Computed properties of CdLaLuSiO6 (R3)

This crystal was built from MgLa2SiO6 (R-3) by replacing 50% of the La by Lu in an ordered pattern, then replacing Mg by Cd.

The geometry is from r2SCAN (our DFT code, 500 eV cutoff) under symmetry constraints. Single-point runs followed with the hybrid HSE06 (our DFT code). Values from PBEsol (our DFT code) and the machine-learned potential SevenNet-0 follow a separate relaxation.

Computing times, on virtual CPUs of a shared AMD EPYC server
Method | k-points | One run
r2SCAN (our DFT code) | 6×6×6 | 53 s on 1 CPU
PBEsol (our DFT code) | 6×6×6 | 34 s on 1 CPU
r2SCAN+D4 (our DFT code) | 6×6×6 | 38 s on 1 CPU
DD-r2SCANH (VASP) | 3×3×3 | not given
HSE06 (our DFT code) | 3×3×3 | 38 s on 1 CPU
HSE06+BSE (VASP) | 5×5×5 | not given
SevenNet-0 | n/a | under 1 s on 1 CPU
One run is the wall time to compute the 10-atom cell from scratch, at fixed geometry with those k-points, plus any analysis of its bands, orbitals and charges, which differs between methods. One run of DD-r2SCANH (VASP) leaves out the run for its permittivity. The time of a method with +BSE in its name includes its semilocal bands and screening, but not the run whose gap it borrows.

Trigonal, R3 (No. 146, hexagonal axes), with a = 5.613 Å, c = 13.123 Å
O 9b (0.0521, 0.4141, 0.2425), 9b (0.2830, 0.3912, 0.0819)
Cd 3a (0, 0, 0.0018)
Si 3a (0, 0, 0.5006)
Lu 3a (0, 0, 0.2762)
La 3a (0, 0, 0.7481)

La has 3 O at 2.33 Å; Lu has 6 O at 2.24 to 2.32 Å; Cd has 6 O at 2.23 to 2.32 Å.

Property | r2SCAN | HSE06 | PBEsol | SevenNet-0
Band gap (eV) | 4.05 | 5.05 | 3.38 | n/a
Formation energy (eV/atom) | −2.966 | n/a | −2.786 | −2.765
Volume per atom (Å³) | 11.93 | n/a | 11.83 | 12.31
Mean static permittivity | 18.5 | n/a | 19.8 | n/a
Bulk modulus (GPa) | n/a | n/a | 156 | 148
Harmonic-mean electron mass (m_e) | 0.464 | n/a | 0.444 | n/a
Harmonic-mean hole mass (m_e) | 2.36 | n/a | 2.27 | n/a
Long-wavelength refractive index | 2.06 | n/a | 2.16 | n/a
Shear modulus (GPa) | n/a | n/a | 58 | 54

In r2SCAN the gap is indirect; the valence edge is mainly O p. Excitons were added by the Bethe-Salpeter equation (HSE06+BSE, in VASP), on PBEsol bands moved rigidly to the gap of HSE06. The equation's k-mesh and limited bands can put its refractive index 5% off, or 10% near the absorption edge. HSE06's gap is often 1 to 3 eV too narrow in a wide-gap crystal, and about 1 eV in a thin film, which puts the excitons too low by as much, and an index up to 15% too high. In HSE06+BSE, the mean refractive index at 589 nm is 2.13.

At 0 K, r2SCAN finds no imaginary vibration at the zone centre.